Relaxed structures: LuBiAl2O6

In LuBiAl2O6, every Bi atom was replaced by Ga or Y. Each began in the structure of LuBiAl2O6, and the atoms and the lattice relaxed within its symmetry.

LuGaAl2O6 (R3), relaxed in PBE (VASP):
{"group": "R3", "cell": {"a": 5.107, "c": 13.378}, "sites": [["Al", "3a", 0, 0, 0.3493], ["Al", "3a", 0, 0, 0.8523], ["Ga", "3a", 0, 0, 0.6429], ["Lu", "3a", 0, 0, 0.1249], ["O", "9b", 0.0395, 0.6968, 0.9236], ["O", "9b", 0.0832, 0.3498, 0.4199]]}

YLuAl2O6 (R3), held on the lattice of LuBiAl2O6, relaxed in PBE (VASP):
{"group": "R3", "cell": {"a": 5.342, "c": 13.201}, "sites": [["Al", "3a", 0, 0, 0.1491], ["Al", "3a", 0, 0, 0.6482], ["Lu", "3a", 0, 0, 0.8775], ["O", "9b", 0.0071, 0.4165, 0.9066], ["O", "9b", 0.0094, 0.5859, 0.4076], ["Y", "3a", 0, 0, 0.3827]]}
